RuPd3Al4 (Im-3m)

RuPd3Al4 was built from PdAl (Pm-3m) by replacing 25% of the Pd by Ru in an ordered pattern.

How was it computed?
We optimised the atoms and lattice with plane-wave r2SCAN in VASP, keeping the symmetry. For comparison we relaxed it with PBEsol (VASP).

Computing times, on virtual CPUs of a shared Intel Xeon server
Method | k-points | One run
r2SCAN (VASP) | 9×9×9 | 1.9 min on 1 CPU
PBEsol (VASP) | 9×9×9 | 42 s on 1 CPU
LAK (VASP) | 9×9×9 | 6.8 min on 1 CPU
RPA@r2SCAN (VASP) | n/a | 98 min on 16 CPUs
One run is the wall time to compute the 8-atom cell from scratch, at fixed geometry with those k-points, plus any analysis of its bands, orbitals and charges, which differs between methods. The RPA's time for a cell covers about twenty starts of its program, on the primitive cell and several k-meshes, which count as one run.

The thermal expansion is from quasi-harmonic theory to first order, for the perfect crystal. Against 74 measured crystals, r2SCAN's mean coefficient was typically 10% off, and one time in ten 30% or more. PBEsol's was no worse, at 9% and 21%. The phonons were computed in supercells, with k-meshes of their own and a smearing of 0.3 eV. The learned potential's expansion is only a rough guide: typically 10% off PBEsol's, and at times a third or more. A metal's electrons add a small part, which the learned potential leaves out. The heat capacity is that of harmonic phonons and any free electrons at the static lattice, with the work of expansion. Against 65 measured crystals, the heat capacity in r2SCAN or PBEsol was typically 1.5% off, and one time in ten 5% or more.

Where are the atoms?
{"space_group": "Im-3m (No. 229)", "abc_angstrom": [6.057, 6.057, 6.057], "angles": [90, 90, 90], "sites": [["Al", "8c", 0.25, 0.25, 0.25], ["Ru", "2a", 0, 0, 0], ["Pd", "6b", 0, 0, 0.5]]}

What is known of its stability?
At 0 K, r2SCAN finds no imaginary vibration at the zone centre. Its r2SCAN energy of mixing from PdAl and RuAl in the Pm-3m structure is −28 meV/atom. The RPA's numerical error is about 5 meV per atom in a crystal with a clear gap and 15 in one without, or at times three times that, so it doesn't resolve smaller differences. In RPA@r2SCAN (VASP), at the r2SCAN geometry, this crystal's formation energy from the elements is −0.857 eV/atom, and its energy of mixing from PdAl and RuAl in the Pm-3m structure is −23.4 meV/atom.

What does the calculation predict?
Method | Formation energy (eV/atom) | Volume per atom (Å³) | Mean linear thermal expansion coefficient at 300 K (10⁻⁶/K) | Heat capacity at constant pressure at 300 K (J/(K·mol of atoms))
r2SCAN | −0.885 | 13.89 | 10.66 | 23.5
PBEsol | −0.855 | 13.78 | 11.10 | 23.6

It has no band gap in r2SCAN, and the states at the Fermi level are mainly Ru d and Pd d.